Relaxed structures: Mo4S3Te5

In Mo4S3Te5, a fraction x of the Te atoms was replaced by Se. Every composition used one cell of 12 atoms with 5 of these sites, and the atoms and the lattice relaxed.

Mo4S3Te5 (Pm), relaxed in LDA (SIESTA):
{"group": "Pm", "cell": {"a": 5.793, "b": 3.365, "c": 13.571, "beta": 92.44}, "sites": [["Mo", "1a", 0.326, 0, 0.2435], ["Mo", "1a", 0.7014, 0, 0.75], ["Mo", "1b", 0.1659, 0.5, 0.7513], ["Mo", "1b", 0.8049, 0.5, 0.2435], ["S", "1a", 0.6393, 0, 0.1364], ["S", "1b", 0.8384, 0.5, 0.638], ["S", "1b", 0.8584, 0.5, 0.8622], ["Te", "1a", 0.3381, 0, 0.6162], ["Te", "1a", 0.3683, 0, 0.8867], ["Te", "1a", 0.6659, 0, 0.3875], ["Te", "1b", 0.1328, 0.5, 0.1062], ["Te", "1b", 0.1605, 0.5, 0.3787]]}

Mo4S3Te4Se (Pm), relaxed in LDA (SIESTA):
{"group": "Pm", "cell": {"a": 5.753, "b": 3.336, "c": 13.349, "beta": 91.3}, "sites": [["Mo", "1a", 0.3309, 0, 0.2361], ["Mo", "1a", 0.6911, 0, 0.7545], ["Mo", "1b", 0.1571, 0.5, 0.7551], ["Mo", "1b", 0.8189, 0.5, 0.2362], ["S", "1a", 0.6539, 0, 0.1268], ["S", "1b", 0.8336, 0.5, 0.6401], ["S", "1b", 0.8447, 0.5, 0.8692], ["Se", "1b", 0.1505, 0.5, 0.1129], ["Te", "1a", 0.3355, 0, 0.6174], ["Te", "1a", 0.3515, 0, 0.8936], ["Te", "1a", 0.6677, 0, 0.3817], ["Te", "1b", 0.1646, 0.5, 0.3764]]}

Mo4S3Te2Se3 (Pm), relaxed in rev-vdW-DF2 (VASP):
{"group": "Pm", "cell": {"a": 5.712, "b": 3.309, "c": 13.213, "beta": 90.39}, "sites": [["Mo", "1a", 0.3288, 0, 0.2441], ["Mo", "1a", 0.6896, 0, 0.7468], ["Mo", "1b", 0.1676, 0.5, 0.7461], ["Mo", "1b", 0.8133, 0.5, 0.2452], ["S", "1a", 0.6551, 0, 0.1298], ["S", "1b", 0.841, 0.5, 0.6293], ["S", "1b", 0.8469, 0.5, 0.8633], ["Se", "1a", 0.3457, 0, 0.6227], ["Se", "1a", 0.6569, 0, 0.3745], ["Se", "1b", 0.1498, 0.5, 0.1198], ["Te", "1a", 0.349, 0, 0.8901], ["Te", "1b", 0.1561, 0.5, 0.3883]]}

Mo4S3Te2Se3 (Pm), relaxed in LDA (SIESTA):
{"group": "Pm", "cell": {"a": 5.65, "b": 3.277, "c": 13.051, "beta": 90.56}, "sites": [["Mo", "1a", 0.3256, 0, 0.2443], ["Mo", "1a", 0.693, 0, 0.7463], ["Mo", "1b", 0.1703, 0.5, 0.7456], ["Mo", "1b", 0.8102, 0.5, 0.2454], ["S", "1a", 0.6513, 0, 0.1299], ["S", "1b", 0.8435, 0.5, 0.6283], ["S", "1b", 0.8509, 0.5, 0.8634], ["Se", "1a", 0.3476, 0, 0.6201], ["Se", "1a", 0.6547, 0, 0.3769], ["Se", "1b", 0.1458, 0.5, 0.1177], ["Te", "1a", 0.3531, 0, 0.8917], ["Te", "1b", 0.1539, 0.5, 0.3904]]}

Mo4S3TeSe4 (Pm), relaxed in rev-vdW-DF2 (VASP):
{"group": "Pm", "cell": {"a": 5.671, "b": 3.279, "c": 13.001, "beta": 90.15}, "sites": [["Mo", "1a", 0.3322, 0, 0.7603], ["Mo", "1a", 0.682, 0, 0.2457], ["Mo", "1b", 0.1681, 0.5, 0.2459], ["Mo", "1b", 0.8178, 0.5, 0.7597], ["S", "1a", 0.6606, 0, 0.8775], ["S", "1b", 0.8403, 0.5, 0.1268], ["S", "1b", 0.8413, 0.5, 0.3646], ["Se", "1a", 0.3418, 0, 0.1169], ["Se", "1a", 0.3439, 0, 0.3743], ["Se", "1a", 0.6582, 0, 0.6276], ["Se", "1b", 0.1575, 0.5, 0.8876], ["Te", "1b", 0.1563, 0.5, 0.6132]]}

Mo4S3TeSe4 (Pm), relaxed in LDA (SIESTA):
{"group": "Pm", "cell": {"a": 5.612, "b": 3.247, "c": 12.827, "beta": 90.14}, "sites": [["Mo", "1a", 0.3308, 0, 0.7608], ["Mo", "1a", 0.6842, 0, 0.2455], ["Mo", "1b", 0.1688, 0.5, 0.2456], ["Mo", "1b", 0.8164, 0.5, 0.7602], ["S", "1a", 0.6592, 0, 0.8785], ["S", "1b", 0.8419, 0.5, 0.1257], ["S", "1b", 0.8429, 0.5, 0.3652], ["Se", "1a", 0.3432, 0, 0.1145], ["Se", "1a", 0.345, 0, 0.3762], ["Se", "1a", 0.6568, 0, 0.6256], ["Se", "1b", 0.156, 0.5, 0.8905], ["Te", "1b", 0.1549, 0.5, 0.6116]]}

Mo4S3Se5 (Pm), relaxed in rev-vdW-DF2 (VASP):
{"group": "Pm", "cell": {"a": 5.627, "b": 3.251, "c": 12.825, "beta": 90.46}, "sites": [["Mo", "1a", 0.3331, 0, 0.2469], ["Mo", "1a", 0.6765, 0, 0.7506], ["Mo", "1b", 0.1639, 0.5, 0.7509], ["Mo", "1b", 0.8262, 0.5, 0.2468], ["S", "1a", 0.6611, 0, 0.1276], ["S", "1b", 0.8345, 0.5, 0.6297], ["S", "1b", 0.8381, 0.5, 0.8718], ["Se", "1a", 0.3348, 0, 0.6195], ["Se", "1a", 0.3407, 0, 0.8821], ["Se", "1a", 0.6664, 0, 0.381], ["Se", "1b", 0.16, 0.5, 0.1149], ["Se", "1b", 0.1646, 0.5, 0.3782]]}

Mo4S3Se5 (Pm), relaxed in LDA (SIESTA):
{"group": "Pm", "cell": {"a": 5.565, "b": 3.218, "c": 12.652, "beta": 90.55}, "sites": [["Mo", "1a", 0.3329, 0, 0.2467], ["Mo", "1a", 0.6777, 0, 0.7504], ["Mo", "1b", 0.1638, 0.5, 0.7508], ["Mo", "1b", 0.8254, 0.5, 0.2467], ["S", "1a", 0.6603, 0, 0.1268], ["S", "1b", 0.8348, 0.5, 0.6286], ["S", "1b", 0.8391, 0.5, 0.8726], ["Se", "1a", 0.3344, 0, 0.6171], ["Se", "1a", 0.3415, 0, 0.8843], ["Se", "1a", 0.6664, 0, 0.3833], ["Se", "1b", 0.1589, 0.5, 0.1124], ["Se", "1b", 0.1647, 0.5, 0.3801]]}
